Relaxed structures: PbSnO3

In PbSnO3, every Sn atom was replaced by Ti or Zr. Each began in the structure of PbSnO3, and the atoms and the lattice relaxed within its symmetry.

PbTiO3 (Pm-3m), held on the lattice of PbSnO3, relaxed in PBE (VASP):
{"group": "Pm-3m", "cell": {"a": 4.126}, "sites": [["O", "3c", 0, 0.5, 0.5], ["Pb", "1a", 0, 0, 0], ["Ti", "1b", 0.5, 0.5, 0.5]]}
